Relaxed structures: Li3CeSb2

Films of Li3CeSb2 with (10-10) faces were cut to different thicknesses. Each has the bulk's composition, and bare surfaces. The in-plane lattice was held at the bulk's, and all atoms relaxed.

The (10-10) surface of Li3CeSb2 (P-3m1), 3.9 Å film, spin-polarized, relaxed in PBEsol:
6
Lattice="4.5395 0 0 0 7.2362 0 0 0 15.6209" pbc="T T F"
Li 0 0.845 6.148
Sb 0 5.494 6.908
Li 2.27 0 7.81
Ce 2.27 3.618 7.81
Sb 0 1.743 8.713
Li 0 6.391 9.473

The (10-10) surface of Li3CeSb2 (P-3m1), 3.9 Å film, spin-polarized, relaxed in r2SCAN:
6
Lattice="4.6195 0 0 0 7.4189 0 0 0 15.6209" pbc="T T F"
Li 0 0.762 6.24
Sb 0 5.632 6.899
Li 2.31 0 7.81
Ce 2.31 3.709 7.81
Sb 0 1.787 8.722
Li 0 6.657 9.381

The (10-10) surface of Li3CeSb2 (P-3m1), 7.9 Å film, spin-polarized, relaxed in PBEsol:
12
Lattice="4.5395 0 0 0 7.2362 0 0 0 19.5522" pbc="T T F"
Li 0 0.929 6.271
Sb 0 5.518 6.675
Li 2.27 7.058 7.765
Ce 2.27 3.829 7.961
Sb 0 1.779 8.877
Li 0 6.194 9.294
Li 2.27 1.043 10.258
Sb 2.27 5.457 10.675
Ce 0 3.408 11.591
Li 0 0.179 11.787
Sb 2.27 1.718 12.877
Li 2.27 6.307 13.282

The (10-10) surface of Li3CeSb2 (P-3m1), 7.9 Å film, spin-polarized, relaxed in r2SCAN:
12
Lattice="4.6195 0 0 0 7.4189 0 0 0 19.5522" pbc="T T F"
Li 0 0.821 6.313
Sb 0 5.637 6.639
Li 2.31 7.134 7.799
Ce 2.31 3.917 7.921
Sb 0 1.789 8.874
Li 0 6.378 9.276
Li 2.31 1.041 10.276
Sb 2.31 5.63 10.678
Ce 0 3.502 11.632
Li 0 0.285 11.753
Sb 2.31 1.782 12.914
Li 2.31 6.598 13.239

The (10-10) surface of Li3CeSb2 (P-3m1), 11.8 Å film, spin-polarized, relaxed in PBEsol:
18
Lattice="4.5395 0 0 0 7.2362 0 0 0 23.4835" pbc="T T F"
Li 0 0.943 6.356
Sb 0 5.53 6.623
Li 2.27 7.052 7.818
Ce 2.27 3.836 7.919
Sb 0 1.855 8.961
Li 0 6.234 9.211
Li 2.27 1.127 10.314
Sb 2.27 5.515 10.527
Li 0 0 11.742
Ce 0 3.618 11.742
Sb 2.27 1.721 12.956
Li 2.27 6.109 13.17
Li 0 1.003 14.273
Sb 0 5.381 14.523
Ce 2.27 3.4 15.565
Li 2.27 0.184 15.666
Sb 0 1.706 16.86
Li 0 6.293 17.128

The (10-10) surface of Li3CeSb2 (P-3m1), 15.7 Å film, spin-polarized, relaxed in PBEsol:
24
Lattice="4.5395 0 0 0 7.2362 0 0 0 27.4148" pbc="T T F"
Li 0 0.972 6.35
Sb 0 5.562 6.617
Li 2.27 7.089 7.828
Ce 2.27 3.863 7.903
Sb 0 1.885 8.954
Li 0 6.268 9.207
Li 2.27 1.16 10.35
Sb 2.27 5.533 10.501
Ce 0 3.636 11.738
Li 0 0.007 11.783
Sb 2.27 1.79 13.02
Li 2.27 6.161 13.1
Li 0 1.075 14.315
Sb 0 5.446 14.395
Li 2.27 7.229 15.632
Ce 2.27 3.601 15.677
Sb 0 1.703 16.914
Li 0 6.077 17.065
Li 2.27 0.968 18.207
Sb 2.27 5.351 18.461
Ce 0 3.374 19.512
Li 0 0.147 19.587
Sb 2.27 1.674 20.797
Li 2.27 6.264 21.065
